Crystal record: Cs2PdF4 (Immm)

This crystal was derived from K2PdF4 (C2/m) by replacing K by Na, then replacing Na by Cs.

Our DFT code relaxed the cell in r2SCAN, with our DFT code's soft PAW datasets, plane waves to 500 eV, Gaussian smearing of 0.02 eV. That geometry also served for the hybrid HSE06 (our DFT code). A copy was also relaxed with PBEsol (our DFT code).

Computing times, on virtual CPUs of a shared AMD EPYC server
Method | k-points | One run
r2SCAN (our DFT code) | 6×6×6 | 48 s on 1 CPU
PBEsol (our DFT code) | 6×6×6 | 28 s on 1 CPU
mBJ (VASP) | 6×6×6 | not given
mTASK (VASP) | 6×6×6 | not given
HSE06 (our DFT code) | 4×4×4 | 53 s on 1 CPU
HSEsol (VASP) | 4×4×4 | not given
One run is the wall time to compute the 7-atom cell from scratch, at fixed geometry with those k-points, plus any analysis of its bands, orbitals and charges, which differs between methods.

A machine-learned potential finds that this structure, once disturbed, distorts and gains at least 14 meV per atom.

data_Cs2PdF4
_symmetry_space_group_name_H-M 'Immm'
_symmetry_Int_Tables_number 71
_cell_length_a 4.487
_cell_length_b 6.463
_cell_length_c 12.026
_cell_angle_alpha 90
_cell_angle_beta 90
_cell_angle_gamma 90
loop_
_atom_site_label
_atom_site_fract_x
_atom_site_fract_y
_atom_site_fract_z
F1 0 0.2154 0.1166
Cs1 0 0 0.3348
Pd1 0 0 0

Cs has 6 F at 2.96 to 2.97 Å; Pd has 4 F at 1.98 Å.

Band gap (eV): r2SCAN gives 2.38, HSE06 gives 4.19, PBEsol gives 1.99
Formation energy (eV/atom): r2SCAN gives −2.344, PBEsol gives −2.135
Volume per atom (Å³): r2SCAN gives 24.91, PBEsol gives 24.36
Mean static permittivity: r2SCAN gives 4.9, PBEsol gives 5.4
Harmonic-mean electron mass (m_e): r2SCAN gives 3.704, PBEsol gives 3.307
Long-wavelength refractive index: r2SCAN gives 1.51, PBEsol gives 1.55

In r2SCAN the gap is indirect; the valence edge is mainly Pd d; the conduction edge is mainly Pd d and F p. mBJ in the program VASP disagrees on the harmonic-mean electron mass, giving 5.491 m_e.

At 0 K, r2SCAN finds no imaginary vibration at the zone centre, though PBEsol finds almost no stiffness against one strain.